Computed properties of SrAuAl6 (P4/mmm)

SrAuAl6 was built from SrCuAl6 (P4/mmm) by replacing Cu by Au.

Method
r2SCAN: meta-GGA DFT (our DFT code), gave the structure
HSE06: hybrid DFT (our DFT code), relaxed for itself
PBEsol: plane-wave DFT (our DFT code), relaxed for itself
MACE-MPA-0: machine-learned potential, relaxed for itself

Computing times, on virtual CPUs of a shared AMD EPYC server
Method | k-points | One run
r2SCAN (our DFT code) | 9×9×5 | 43 s on 1 CPU
r2SCAN (GPAW) | 9×9×5 | not given
PBEsol (our DFT code) | 9×9×5 | 26 s on 1 CPU
SCAN (GPAW) | 9×9×5 | not given
HSE06 (our DFT code) | 7×7×4 | 82 s on 2 CPUs
MACE-MPA-0 | n/a | under 1 s on 1 CPU
One run is the wall time to compute the 8-atom cell from scratch, at fixed geometry with those k-points, plus any analysis of its bands, orbitals and charges, which differs between methods.

HSE06 tends to make a metal's bands too wide and its moments too large, so a GGA is often nearer to measurement. The density of states is a broadened average over interpolated bands, and can be 20% or more from the value at the Fermi level itself.

Structure
data_SrAuAl6
_symmetry_space_group_name_H-M 'P4/mmm'
_symmetry_Int_Tables_number 123
_cell_length_a 4.348
_cell_length_b 4.348
_cell_length_c 8.641
_cell_angle_alpha 90
_cell_angle_beta 90
_cell_angle_gamma 90
loop_
_atom_site_label
_atom_site_fract_x
_atom_site_fract_y
_atom_site_fract_z
Al1 0.5 0.5 0.1512
Al2 0 0.5 0.3298
Au1 0 0 0.5
Sr1 0 0 0

Properties
Formation energy (eV/atom): r2SCAN gives −0.344, HSE06 gives −0.329, PBEsol gives −0.305, MACE-MPA-0 gives −0.304
Volume per atom (Å³): r2SCAN gives 20.42, HSE06 gives 20.44, PBEsol gives 20.17, MACE-MPA-0 gives 20.63
Bulk modulus (GPa): r2SCAN gives 76, HSE06 gives 74, PBEsol gives 74, MACE-MPA-0 gives 68
Density of states at E_F (states/eV per atom): r2SCAN gives 0.21, HSE06 gives 0.21, PBEsol gives 0.23
Shear modulus (GPa): r2SCAN gives 44, HSE06 gives 39, PBEsol gives 40, MACE-MPA-0 gives 34
Debye temperature from elasticity (K): r2SCAN gives 378, HSE06 gives 355, PBEsol gives 357, MACE-MPA-0 gives 335

It has no band gap in r2SCAN. It has none in HSE06 either.

Stability
At 0 K, PBEsol finds no imaginary vibration at the zone centre.